Cubic K2TaSbO6 from first principles

K2TaSbO6 was built from K2TaNbO6 (P4mm; itself made from KNbO3 by substitution) by relaxing it anew from a structure of space group Fm-3m, then replacing Nb by Sb.

We optimised the atoms and lattice with plane-wave PBEsol, keeping the symmetry. We then ran the hybrid HSE06 on the result. For comparison we relaxed it with the machine-learned potential MACE-MPA-0 and r2SCAN.

Computing times, on virtual CPUs of a shared Intel Xeon (Granite Rapids) server
Method | k-points | One run
PBEsol | 5×5×5 | 16 s on 1 CPU
r2SCAN | 5×5×5 | 14 s on 1 CPU
HSE06 | 3×3×3 | 41 s on 1 CPU
MACE-MPA-0 | n/a | under 1 s on 1 CPU
One run is the wall time to compute the 10-atom cell from scratch, at fixed geometry with those k-points, plus any analysis of its bands, orbitals and charges, which differs between methods.

The HSE06 k-mesh misses a band edge, which was reached by a step of 0.63 eV along the PBEsol bands.

The crystal is cubic (Fm-3m). Its primitive cell in extended XYZ format, in Å:
10
Lattice="0 3.9756 3.9756 3.9756 0 3.9756 3.9756 3.9756 0" pbc="T T T"
O 1.993 3.976 3.976
O 5.958 3.976 3.976
O 3.976 1.993 3.976
O 3.976 5.958 3.976
O 3.976 3.976 1.993
O 3.976 3.976 5.958
K 1.988 1.988 1.988
K 5.963 5.963 5.963
Sb 0 0 0
Ta 3.976 3.976 3.976

Ta has 6 O at 1.98 Å; Sb has 6 O at 1.99 Å.

At 0 K, PBEsol finds no imaginary vibration at the zone centre.

Property | PBEsol | HSE06 | MACE-MPA-0 | r2SCAN
Band gap (eV) | 2.63 | 4.40 | n/a | 3.36
Formation energy (eV/atom) | −2.182 | n/a | n/a | −2.343
Volume per atom (Å³) | 12.57 | n/a | 13.04 | 12.55
Bulk modulus (GPa) | 182 | n/a | 151 | 192
Harmonic-mean electron mass (m_e) | 0.362 | n/a | n/a | 0.361
Shear modulus (GPa) | 123 | n/a | 111 | 132

In PBEsol the gap is nearly direct; the valence edge is mainly O p; the conduction edge is mainly Sb s and Ta d.